Relaxed structures: BN

A uniaxial stress strained BN along [1-100]. Positive strain is tensile. The atoms and the rest of the lattice relaxed, so that the only stress is the imposed one.

BN (P63/mmc), -0.8% uniaxial strain along [1-100], relaxed in rev-vdW-DF2 (VASP):
{"group": "Cmcm", "cell": {"a": 2.515, "b": 4.313, "c": 6.544}, "sites": [["B", "4c", 0, 0.0012, 0.75], ["N", "4c", 0, 0.3329, 0.25]]}

BN (P63/mmc), +0.8% uniaxial strain along [1-100], relaxed in rev-vdW-DF2 (VASP):
{"group": "Cmcm", "cell": {"a": 2.506, "b": 4.382, "c": 6.551}, "sites": [["B", "4c", 0, 0.0011, 0.75], ["N", "4c", 0, 0.3338, 0.75]]}

BN (P63/mmc), +1.6% uniaxial strain along [1-100], relaxed in rev-vdW-DF2 (VASP):
{"group": "Cmcm", "cell": {"a": 2.502, "b": 4.417, "c": 6.555}, "sites": [["B", "4c", 0, 0.0032, 0.75], ["N", "4c", 0, 0.3354, 0.75]]}

BN (P63/mmc), +1.6% uniaxial strain along [1-100], other dimensions held, relaxed in rev-vdW-DF2 (VASP):
{"group": "Cmcm", "cell": {"a": 2.51, "b": 4.417, "c": 6.548}, "sites": [["B", "4c", 0, 0.0017, 0.75], ["N", "4c", 0, 0.334, 0.75]]}
